Relaxed structures: ScBO3

Biaxial strain was applied to ScBO3 in the (11-20) plane. Positive strain is tensile. The atoms and the rest of the lattice relaxed, so that the only stress is the imposed one.

ScBO3 (R-3c), -2% biaxial strain in the (11-20) plane, relaxed in PBE (VASP):
{"group": "C2/c", "cell": {"a": 8.15, "b": 4.87, "c": 5.738, "beta": 118.26}, "sites": [["B", "4e", 0, 0.2493, 0.75], ["O", "4e", 0, 0.4659, 0.25], ["O", "8f", 0.1463, 0.1042, 0.7514], ["Sc", "4d", 0.25, 0.25, 0.5]]}

ScBO3 (R-3c), -1% biaxial strain in the (11-20) plane, relaxed in PBE (VASP):
{"group": "C2/c", "cell": {"a": 8.233, "b": 4.835, "c": 5.796, "beta": 118.26}, "sites": [["B", "4e", 0, 0.2496, 0.75], ["O", "4e", 0, 0.4634, 0.25], ["O", "8f", 0.1454, 0.1048, 0.7505], ["Sc", "4d", 0.25, 0.25, 0.5]]}

ScBO3 (R-3c), +1% biaxial strain in the (11-20) plane, relaxed in PBE (VASP):
{"group": "C2/c", "cell": {"a": 8.399, "b": 4.768, "c": 5.913, "beta": 118.26}, "sites": [["B", "4e", 0, 0.2504, 0.75], ["O", "4e", 0, 0.4583, 0.25], ["O", "8f", 0.1438, 0.1061, 0.7497], ["Sc", "4d", 0.25, 0.25, 0.5]]}

ScBO3 (R-3c), +2% biaxial strain in the (11-20) plane, relaxed in PBE (VASP):
{"group": "C2/c", "cell": {"a": 8.482, "b": 4.735, "c": 5.972, "beta": 118.26}, "sites": [["B", "4e", 0, 0.2508, 0.75], ["O", "4e", 0, 0.4559, 0.25], ["O", "8f", 0.1431, 0.1067, 0.7496], ["Sc", "4d", 0.25, 0.25, 0.5]]}

ScBO3 (R-3c), +2% biaxial strain in the (11-20) plane, other dimensions held, relaxed in PBE (VASP):
{"group": "C2/c", "cell": {"a": 8.482, "b": 4.801, "c": 5.972, "beta": 118.26}, "sites": [["B", "4e", 0, 0.2503, 0.75], ["O", "4e", 0, 0.4595, 0.25], ["O", "8f", 0.143, 0.1066, 0.7499], ["Sc", "4d", 0.25, 0.25, 0.5]]}
